Relaxed structures: NaS

In NaS, every S atom was replaced by Se or Te. Each began in the structure of NaS, and the atoms and the lattice relaxed within its symmetry.

NaS (P-1), relaxed in HSE06 (VASP):
{"group": "P-1", "cell": {"a": 4.636, "b": 4.869, "c": 5.473, "alpha": 65.77, "beta": 70.19, "gamma": 64.2}, "sites": [["Na", "2i", 0.2542, 0.1918, 0.2416], ["S", "2i", 0.0775, 0.1578, 0.8121]]}

NaS (P-1), relaxed in PBEsol (VASP):
{"group": "P-1", "cell": {"a": 4.571, "b": 4.838, "c": 5.399, "alpha": 63.61, "beta": 88.08, "gamma": 65.11}, "sites": [["Na", "2i", 0.2662, 0.4203, 0.7617], ["S", "2i", 0.0703, 0.9783, 0.1977]]}

NaS (P-1), relaxed in r2SCAN (VASP):
{"group": "P-1", "cell": {"a": 4.503, "b": 4.916, "c": 5.41, "alpha": 65.28, "beta": 69.42, "gamma": 65.01}, "sites": [["Na", "2i", 0.2594, 0.1918, 0.2383], ["S", "2i", 0.0661, 0.1706, 0.8076]]}

NaSe (P-1), relaxed in HSE06 (VASP):
{"group": "P-1", "cell": {"a": 4.866, "b": 5.076, "c": 5.701, "alpha": 64.39, "beta": 86.58, "gamma": 64.24}, "sites": [["Na", "2i", 0.2632, 0.4079, 0.7613], ["Se", "2i", 0.076, 0.9755, 0.2095]]}

NaSe (P-1), relaxed in PBEsol (VASP):
{"group": "P-1", "cell": {"a": 4.87, "b": 4.952, "c": 5.374, "alpha": 67.31, "beta": 86.37, "gamma": 64.86}, "sites": [["Na", "2i", 0.2722, 0.3902, 0.7591], ["Se", "2i", 0.0761, 0.9778, 0.2273]]}

NaSe (P-1), relaxed in r2SCAN (VASP):
{"group": "P-1", "cell": {"a": 4.795, "b": 5.042, "c": 5.653, "alpha": 64.5, "beta": 87.25, "gamma": 65.13}, "sites": [["Na", "2i", 0.2641, 0.4079, 0.7622], ["Se", "2i", 0.076, 0.9765, 0.2141]]}

NaTe (P-1), relaxed in HSE06 (VASP):
{"group": "P-1", "cell": {"a": 5.275, "b": 5.468, "c": 6.124, "alpha": 65.07, "beta": 84.42, "gamma": 63.33}, "sites": [["Na", "2i", 0.2627, 0.3933, 0.7581], ["Te", "2i", 0.0773, 0.9754, 0.2261]]}

NaTe (P-1), relaxed in PBEsol (VASP):
{"group": "P-1", "cell": {"a": 5.178, "b": 5.373, "c": 6.002, "alpha": 66.02, "beta": 85.69, "gamma": 65.12}, "sites": [["Na", "2i", 0.266, 0.3923, 0.7577], ["Te", "2i", 0.0818, 0.9778, 0.2338]]}

NaTe (P-1), relaxed in r2SCAN (VASP):
{"group": "P-1", "cell": {"a": 5.224, "b": 5.45, "c": 6.164, "alpha": 64.84, "beta": 85.1, "gamma": 64.01}, "sites": [["Na", "2i", 0.2591, 0.3962, 0.7589], ["Te", "2i", 0.0807, 0.9744, 0.2272]]}

NaSe (P-1), held on the lattice of NaS, relaxed in HSE06 (VASP):
{"group": "P-1", "cell": {"a": 4.641, "b": 4.867, "c": 5.481, "alpha": 66.21, "beta": 70.1, "gamma": 64.09}, "sites": [["Na", "2i", 0.2712, 0.1688, 0.2379], ["Se", "2i", 0.0657, 0.1913, 0.7886]]}

NaSe (P-1), held on the lattice of NaS, relaxed in PBEsol (VASP):
{"group": "P-1", "cell": {"a": 4.57, "b": 4.839, "c": 5.4, "alpha": 63.59, "beta": 88.1, "gamma": 65.11}, "sites": [["Na", "2i", 0.2814, 0.3937, 0.7699], ["Se", "2i", 0.0664, 0.9843, 0.2272]]}

NaSe (P-1), held on the lattice of NaS, relaxed in r2SCAN (VASP):
{"group": "P-1", "cell": {"a": 4.512, "b": 4.912, "c": 5.413, "alpha": 65.2, "beta": 69.45, "gamma": 64.92}, "sites": [["Na", "2i", 0.2772, 0.1748, 0.2284], ["Se", "2i", 0.0592, 0.2025, 0.782]]}
